Monoclinic MgHgZn2TeSe3 from first principles

MgHgZn2TeSe3 was built from MgHgZn2Se4 (I-42m) by replacing 25% of the Se by Te in an ordered pattern.

We optimised the atoms and lattice with plane-wave r2SCAN, keeping the symmetry. For comparison we relaxed it with the hybrid HSE06 and PBEsol.

Computing times, on virtual CPUs of a shared AMD EPYC server
Method | k-points | One run
r2SCAN | 6×6×6 | 2.9 min on 1 CPU
PBEsol | 6×6×6 | 1.9 min on 1 CPU
HSE06 | 3×3×3 | 1.8 min on 1 CPU
One run is the wall time to compute the 8-atom cell from scratch, at fixed geometry with those k-points, plus any analysis of its bands, orbitals and charges, which differs between methods. Semilocal runs correct the energies, forces and stresses of HSE06 for a coarse k-mesh, and a single run's time leaves them out.

Spin-orbit coupling is left out of the properties listed below, though the crystal holds Hg and Te. The HSE06 k-mesh is coarse, which can put its gap about 0.05 eV off.

Property | r2SCAN | HSE06 | PBEsol
Band gap (eV) | 1.30 | 1.73 | 0.76
Formation energy (eV/atom) | −0.762 | −0.788 | −0.603
Volume per atom (Å³) | 26.65 | 26.88 | 26.17
Bulk modulus (GPa) | n/a | 51 | 52
Harmonic-mean electron mass (m_e) | 0.125 | 0.131 | 0.084
Harmonic-mean hole mass (m_e) | 0.28 | 0.30 | 0.20

In r2SCAN the gap is direct; the valence edge is mainly Se p and Te p; the conduction edge is mainly Zn s, Hg s and Se s.

At 0 K, r2SCAN finds no imaginary vibration at the zone centre. Its r2SCAN energy of mixing from MgHgZn2Se4 and MgHgZn2Te4 in the I-42m structure is +10 meV/atom.

The crystal is monoclinic (Cm). Its primitive cell in POSCAR format:
MgHgZn2TeSe3
1.0
-2.955 2.955 6.0482
2.9587 -2.9587 6.0518
2.9771 2.9808 -6.05
Mg Zn Te Se Hg
1 2 1 3 1
Direct
0.0078 0.9749 0
0.2627 0.7689 0.5235
0.7392 0.2454 0.4765
0.8942 0.3752 0
0.6187 0.623 0.511
0.3771 0.8952 0
0.1077 0.112 0.489
0.4925 0.5054 0

Mg has 3 Se at 2.57 and 1 Te at 2.76 Å; Zn has 3 Se at 2.46 to 2.49 and 1 Te at 2.64 Å; Hg has 3 Se at 2.69 and 1 Te at 2.76 Å.